Computed properties of Cs2Rb2Cd4Sb3As (I4mm)

This crystal was modelled from CsRbCd2Sb2 (P4mm) by replacing 25% of the Sb by As in an ordered pattern.

How was it computed?
We optimised the atoms and lattice with plane-wave r2SCAN, keeping the symmetry. For comparison we relaxed it with PBEsol and the machine-learned potential MACE-MPA-0.

Computing times, on virtual CPUs of a shared AMD EPYC server
Method | k-points | One run
r2SCAN | 5×5×5 | 3.7 min on 1 CPU
PBEsol | 5×5×5 | 1.9 min on 1 CPU
HSE06 | 5×5×5 | 1.7 min on 12 CPUs
MACE-MPA-0 | n/a | under 1 s on 1 CPU
One run is the wall time to compute the 12-atom cell from scratch, at fixed geometry with those k-points, plus any analysis of its bands, orbitals and charges, which differs between methods.

The density of states is a broadened average over interpolated bands, and can be 20% or more from the value at the Fermi level itself.

Where are the atoms?
The crystal is tetragonal (I4mm). Its primitive cell in POSCAR format:
Cs2Rb2Cd4Sb3As
1.0
-4.8759 4.8759 0
-4.8759 -4.8759 0
4.8759 0 8.7878
Rb Cd As Sb Cs
2 4 1 3 2
Direct
0.161 0.661 0.322
0.661 0.161 0.322
0.0815 0.0815 0.6489
0.5674 0.5674 0.6489
0.5674 0.0815 0.6489
0.0815 0.5674 0.6489
0.2345 0.2345 0.469
0.7301 0.7301 0.4602
0.4203 0.9203 0.8407
0.9203 0.4203 0.8407
0.0063 0.0063 0.0126
0.5043 0.5043 0.0085

What does the calculation predict?
Property | Method and value
Formation energy (eV/atom) | r2SCAN gives −0.518, PBEsol gives −0.393, MACE-MPA-0 gives −0.402
Volume per atom (Å³) | r2SCAN gives 34.82, PBEsol gives 33.29, MACE-MPA-0 gives 36.28
Bulk modulus (GPa) | r2SCAN gives 20, PBEsol gives 20, MACE-MPA-0 gives 17
Density of states within 0.4 eV of E_F (states/eV per atom) | r2SCAN gives 0.11, PBEsol gives 0.11

It has no band gap in r2SCAN.

What is known of its stability?
At 0 K, PBEsol finds no imaginary vibration at the zone centre. Its r2SCAN energy of mixing from CsRbCd2Sb2 and CsRbCd2As2 in the P4mm structure is +9 meV/atom.